Crystal record: Mg3Au4Sn (Im-3m)

The starting structure is a calculated one from the Alexandria database (agm005937151).

Method
We optimised the atoms and lattice with plane-wave r2SCAN in our DFT code, keeping the symmetry. For comparison we relaxed it with PBEsol (our DFT code) and the machine-learned potential PET-OMat-S.

Computing times, on virtual CPUs of a shared AMD EPYC server
Method | k-points | One run
r2SCAN (our DFT code) | 8×8×8 | 43 s on 1 CPU
r2SCAN (GPAW) | 8×8×8 | not given
PBEsol (our DFT code) | 8×8×8 | 25 s on 1 CPU
OFR2 (VASP) | 8×8×8 | not given
revTPSS (VASP) | 8×8×8 | not given
HSE06 (our DFT code) | 7×7×7 | 82 s on 8 CPUs
PET-OMat-S | n/a | under 1 s on 1 CPU
One run is the wall time to compute the 8-atom cell from scratch, at fixed geometry with those k-points, plus any analysis of its bands, orbitals and charges, which differs between methods.

The density of states is a broadened average over interpolated bands, and can be 20% or more from the value at the Fermi level itself.

Structure
data_Mg3Au4Sn
_symmetry_space_group_name_H-M 'Im-3m'
_symmetry_Int_Tables_number 229
_cell_length_a 6.651
_cell_length_b 6.651
_cell_length_c 6.651
_cell_angle_alpha 90
_cell_angle_beta 90
_cell_angle_gamma 90
loop_
_atom_site_label
_atom_site_fract_x
_atom_site_fract_y
_atom_site_fract_z
Mg1 0 0 0.5
Sn1 0 0 0
Au1 0.25 0.25 0.25

Properties
Property | r2SCAN | PBEsol | PET-OMat-S
Formation energy (eV/atom) | −0.427 | −0.454 | −0.476
Volume per atom (Å³) | 18.39 | 18.14 | 19.01
Bulk modulus (GPa) | n/a | 94 | 79
Density of states at E_F (states/eV per atom) | 0.28 | 0.30 | n/a
Highest phonon at Γ (cm⁻¹) | n/a | 235 | 219

It has no band gap in r2SCAN. It has none in HSE06 either.

Stability
At 0 K, PBEsol finds no imaginary vibration at the zone centre.